Computed properties of HgMgSeTe (R3m)

HgMgSeTe was built from HgZnSeTe (R3m; itself made from HgTe by substitution) by replacing Zn by Mg.

PBE: plane-wave DFT (our DFT code), gave the structure
PBE0: hybrid DFT (VASP), at the PBE geometry
PET-MAD-S 1.6: machine-learned potential, relaxed for itself
LAK: meta-GGA DFT (VASP), at the PBE geometry

Computing times, on virtual CPUs of a shared Intel Xeon (Granite Rapids) server
Method | k-points | One run
PBE (our DFT code) | 7×7×7 | 68 s on 1 CPU
LAK (VASP) | 7×7×7 | not given
PBE0 (VASP) | 4×4×4 | not given
PET-MAD-S 1.6 | n/a | under 1 s on 1 CPU
One run is the wall time to compute the 4-atom cell from scratch, at fixed geometry with those k-points, plus any analysis of its bands, orbitals and charges, which differs between methods.

Spin-orbit coupling is left out of the properties listed below, though the crystal holds Hg and Te.

The crystal is trigonal (R3m). Its primitive cell in extended XYZ format, in Å:
4
Lattice="-2.2467 3.8913 0 2.2467 3.8913 0 2.2467 -1.2971 -7.291" pbc="T T T"
Mg 0 2.594 -7.118
Se 2.247 1.297 -6.492
Te 2.247 3.891 -2.67
Hg 2.247 1.297 -3.771

Mg has 3 Se at 2.67 and 1 Te at 2.84 Å; Hg has 1 Se at 2.72 and 3 Te at 2.82 Å.

At 0 K, PBE finds no imaginary vibration at the zone centre.

Property | Method and value
Band gap (eV) | PBE gives 0.20, PBE0 gives 1.53, LAK gives 0.64
Formation energy (eV/atom) | PBE gives −0.627, PET-MAD-S 1.6 gives −0.756
Volume per atom (Å³) | PBE gives 31.87, PET-MAD-S 1.6 gives 31.12
Bulk modulus (GPa) | PBE gives 38, PET-MAD-S 1.6 gives 42
Harmonic-mean electron mass (m_e) | LAK gives 0.078
Harmonic-mean hole mass (m_e) | LAK gives 0.17
Shear modulus (GPa) | PBE gives 14, PET-MAD-S 1.6 gives 15
Debye temperature from elasticity (K) | PBE gives 164, PET-MAD-S 1.6 gives 169

The PBE gap is so narrow that the bands may be crossed or inverted. Local-orbital PBE+D3(BJ) in the program CP2K has no result, as it failed a test of convergence.